Relaxed structures: Ga7CCl12

In Ga7CCl12 at 8 GPa, every Ga atom was replaced by Al or Sc. Each began in the structure of Ga7CCl12, and the atoms and the lattice relaxed at 8 GPa within its symmetry.

Al7CCl12 (R-3), at 8 GPa, relaxed in PBE (VASP):
{"group": "R-3", "cell": {"a": 12.099, "c": 8.516}, "sites": [["Al", "3b", 0, 0, 0.5], ["Al", "18f", 0.0504, 0.1685, 0.8588], ["C", "3a", 0, 0, 0], ["Cl", "18f", 0.0184, 0.5918, 0.6562], ["Cl", "18f", 0.0462, 0.1749, 0.3471]]}

Sc7CCl12 (R-3), at 8 GPa, relaxed in PBE (VASP):
{"group": "R-3", "cell": {"a": 12.449, "c": 8.416}, "sites": [["C", "3a", 0, 0, 0], ["Cl", "18f", 0.0196, 0.5887, 0.6682], ["Cl", "18f", 0.0537, 0.1897, 0.3394], ["Sc", "3b", 0, 0, 0.5], ["Sc", "18f", 0.0471, 0.1638, 0.8477]]}
